Relaxed structures: Mg4ZnO5

One point defect at a time was put into Mg4ZnO5: Mg vacancy (site 1 of 2); Mg vacancy (site 2 of 2). The perfect cell has 40 atoms. Its lattice was held, and the atoms relaxed.

A neutral Mg vacancy (site 1 of 2) in Mg4ZnO5 (R-3m), 40-atom cell, spin-polarized, relaxed in PBE (VASP):
{"group": "R3m", "cell": {"a": 6.036, "c": 36.909}, "sites": [["Mg", "3a", 0, 0, 0.0988], ["Mg", "3a", 0, 0, 0.7021], ["Mg", "3a", 0, 0, 0.8983], ["Mg", "9b", 0.0012, 0.5006, 0.0994], ["Mg", "9b", 0.0049, 0.5024, 0.9024], ["Mg", "9b", 0.1669, 0.3338, 0.6335], ["Mg", "9b", 0.1689, 0.3378, 0.0317], ["O", "3a", 0, 0, 0], ["O", "3a", 0, 0, 0.2015], ["O", "3a", 0, 0, 0.3995], ["O", "3a", 0, 0, 0.6002], ["O", "3a", 0, 0, 0.7988], ["O", "9b", 0.0002, 0.5001, 0.7987], ["O", "9b", 0.002, 0.501, 0.2006], ["O", "9b", 0.0174, 0.5087, 0.5985], ["O", "9b", 0.1672, 0.3345, 0.7337], ["O", "9b", 0.1755, 0.3509, 0.335], ["Zn", "3a", 0, 0, 0.5006], ["Zn", "9b", 0.1675, 0.3349, 0.8332]]}

A neutral Mg vacancy (site 2 of 2) in Mg4ZnO5 (R-3m), 40-atom cell, spin-polarized, relaxed in PBE (VASP):
{"group": "R3m", "cell": {"a": 6.036, "c": 36.909}, "sites": [["Mg", "3a", 0, 0, 0.3009], ["Mg", "3a", 0, 0, 0.6977], ["Mg", "3a", 0, 0, 0.9004], ["Mg", "9b", 0.0017, 0.5008, 0.9008], ["Mg", "9b", 0.0052, 0.5026, 0.7012], ["Mg", "9b", 0.1671, 0.3342, 0.6336], ["Mg", "9b", 0.1678, 0.3356, 0.4321], ["O", "3a", 0, 0, 0.0001], ["O", "3a", 0, 0, 0.2009], ["O", "3a", 0, 0, 0.4], ["O", "3a", 0, 0, 0.6001], ["O", "3a", 0, 0, 0.7988], ["O", "9b", 0.0006, 0.5003, 0.6], ["O", "9b", 0.0009, 0.5005, 0.2014], ["O", "9b", 0.0014, 0.5007, 0.9994], ["O", "9b", 0.0168, 0.5084, 0.3982], ["O", "9b", 0.1783, 0.3566, 0.1349], ["Zn", "3a", 0, 0, 0.5021], ["Zn", "9b", 0.1696, 0.3391, 0.8316]]}
